Relaxed structures: Zr4Ru

In Zr4Ru, every Zr atom was replaced by Sc, Ti, Nb or Hf. Each began in the structure of Zr4Ru, and the atoms and the lattice relaxed within its symmetry.

Zr4Ru (I4/m), relaxed in optPBE-vdW (VASP):
{"group": "I4/m", "cell": {"a": 7.925, "c": 3.317}, "sites": [["Ru", "2a", 0, 0, 0], ["Zr", "8h", 0.0856, 0.7224, 0.5]]}

Zr4Ru (I4/m), relaxed in HSE06 (our DFT code):
{"group": "I4/m", "cell": {"a": 7.923, "c": 3.295}, "sites": [["Ru", "2a", 0, 0, 0], ["Zr", "8h", 0.0852, 0.7256, 0.5]]}

Sc4Ru (I4/m), relaxed in optPBE-vdW (VASP):
{"group": "I4/m", "cell": {"a": 8.088, "c": 3.287}, "sites": [["Ru", "2a", 0, 0, 0], ["Sc", "8h", 0.0797, 0.7377, 0.5]]}

Sc4Ru (I4/m), relaxed in HSE06 (our DFT code):
{"group": "I4/m", "cell": {"a": 8.163, "c": 3.266}, "sites": [["Ru", "2a", 0, 0, 0], ["Sc", "8h", 0.0787, 0.7418, 0.5]]}

Ti4Ru (I4/m), relaxed in optPBE-vdW (VASP):
{"group": "I4/m", "cell": {"a": 7.227, "c": 3.088}, "sites": [["Ru", "2a", 0, 0, 0], ["Ti", "8h", 0.0894, 0.7167, 0.5]]}

Ti4Ru (I4/m), relaxed in HSE06 (our DFT code):
{"group": "I4/m", "cell": {"a": 7.204, "c": 3.076}, "sites": [["Ru", "2a", 0, 0, 0], ["Ti", "8h", 0.0891, 0.7207, 0.5]]}

Nb4Ru (I4/m), relaxed in PBEsol (our DFT code):
{"group": "I4/m", "cell": {"a": 7.182, "c": 3.219}, "sites": [["Nb", "8h", 0.1004, 0.7034, 0.5], ["Ru", "2a", 0, 0, 0]]}

Nb4Ru (I4/m), relaxed in optPBE-vdW (VASP):
{"group": "I4/m", "cell": {"a": 7.271, "c": 3.26}, "sites": [["Nb", "8h", 0.1, 0.7034, 0.5], ["Ru", "2a", 0, 0, 0]]}

Nb4Ru (I4/m), relaxed in HSE06 (our DFT code):
{"group": "I4/m", "cell": {"a": 7.213, "c": 3.229}, "sites": [["Nb", "8h", 0.0993, 0.7045, 0.5], ["Ru", "2a", 0, 0, 0]]}

Hf4Ru (I4/m), relaxed in PBEsol (our DFT code):
{"group": "I4/m", "cell": {"a": 7.733, "c": 3.239}, "sites": [["Hf", "8h", 0.0857, 0.7221, 0.5], ["Ru", "2a", 0, 0, 0]]}

Hf4Ru (I4/m), relaxed in optPBE-vdW (VASP):
{"group": "I4/m", "cell": {"a": 7.84, "c": 3.282}, "sites": [["Hf", "8h", 0.0852, 0.7227, 0.5], ["Ru", "2a", 0, 0, 0]]}

Hf4Ru (I4/m), relaxed in HSE06 (our DFT code):
{"group": "I4/m", "cell": {"a": 7.868, "c": 3.275}, "sites": [["Hf", "8h", 0.0851, 0.726, 0.5], ["Ru", "2a", 0, 0, 0]]}

Ti4Ru (I4/m), held on the lattice of Zr4Ru, relaxed in r2SCAN (our DFT code):
{"group": "I4/m", "cell": {"a": 7.91, "c": 3.312}, "sites": [["Ru", "2a", 0, 0, 0], ["Ti", "8h", 0.0883, 0.7342, 0.5]]}

Ti4Ru (I4/m), held on the lattice of Zr4Ru, relaxed in PBEsol (our DFT code):
{"group": "I4/m", "cell": {"a": 7.809, "c": 3.268}, "sites": [["Ru", "2a", 0, 0, 0], ["Ti", "8h", 0.0889, 0.7319, 0.5]]}

Ti4Ru (I4/m), held on the lattice of Zr4Ru, relaxed in optPBE-vdW (VASP):
{"group": "I4/m", "cell": {"a": 7.925, "c": 3.317}, "sites": [["Ru", "2a", 0, 0, 0], ["Ti", "8h", 0.0885, 0.7325, 0.5]]}

Ti4Ru (I4/m), held on the lattice of Zr4Ru, relaxed in HSE06 (our DFT code):
{"group": "I4/m", "cell": {"a": 7.922, "c": 3.296}, "sites": [["Ru", "2a", 0, 0, 0], ["Ti", "8h", 0.089, 0.7367, 0.5]]}
